Relaxed structures: Zn3SSeTe

One point defect at a time was put into strained Zn3SSeTe: S vacancy; Zn vacancy (next to 3 Se and 1 Te). The perfect cell has 24 atoms. Its lattice was held, and the atoms relaxed.

Zn3SSeTe (P3m1), under +0.75% of biaxial strain in the (0001) plane (on the ordered crystal's own axes), relaxed in PBE (VASP):
{"group": "P3m1", "cell": {"a": 4.128, "c": 9.995}, "sites": [["S", "1a", 0, 0, 0.2583], ["Se", "1c", "2/3", "1/3", 0.5729], ["Te", "1b", "1/3", "2/3", 0.9188], ["Zn", "1a", 0, 0, 0.0234], ["Zn", "1b", "1/3", "2/3", 0.6526], ["Zn", "1c", "2/3", "1/3", 0.3241]]}

A neutral S vacancy in Zn3SSeTe (P3m1), under +0.75% of biaxial strain in the (0001) plane (on the ordered crystal's own axes), 24-atom cell, relaxed in PBE (VASP):
23
Lattice="-4.1277 7.1495 0 -4.1277 -7.1495 0 0 0 9.9949" pbc="T T T"
Zn -4.131 -0.031 0.118
Zn -6.065 3.651 0.138
Zn -2.197 3.651 0.138
Zn -4.131 -6.652 0.771
S -4.131 -0.053 2.529
S -6.177 3.521 2.507
S -2.085 3.521 2.507
Zn -4.131 -5.267 2.869
Zn -5.764 -1.525 3.346
Zn -2.498 -1.525 3.346
Zn -4.131 2.615 3.333
Se -4.131 -4.837 5.498
Se -6.195 -1.2 5.723
Se -2.068 -1.2 5.723
Se -4.131 2.423 5.79
Zn -4.131 -2.484 6.487
Zn -6.241 1.227 6.504
Zn -2.021 1.227 6.504
Zn -4.131 4.803 6.653
Te -4.131 -2.441 9.137
Te -6.204 1.239 9.175
Te -2.058 1.239 9.175
Te -4.131 5.162 9.33

A neutral Zn vacancy (next to 3 Se and 1 Te) in Zn3SSeTe (P3m1), under +0.75% of biaxial strain in the (0001) plane (on the ordered crystal's own axes), 24-atom cell, relaxed in PBE (VASP):
{"group": "P3m1", "cell": {"a": 8.256, "c": 9.995}, "sites": [["S", "1a", 0, 0, 0.259], ["S", "3d", 0.0003, 0.5002, 0.2608], ["Se", "1c", "2/3", "1/3", 0.5753], ["Se", "3d", 0.1728, 0.3456, 0.5782], ["Te", "1b", "1/3", "2/3", 0.8951], ["Te", "3d", 0.336, 0.168, 0.9142], ["Zn", "1a", 0, 0, 0.0278], ["Zn", "1c", "2/3", "1/3", 0.3274], ["Zn", "3d", 0.0141, 0.5071, 0.0301], ["Zn", "3d", 0.1656, 0.3311, 0.3346], ["Zn", "3d", 0.3197, 0.1598, 0.6364]]}
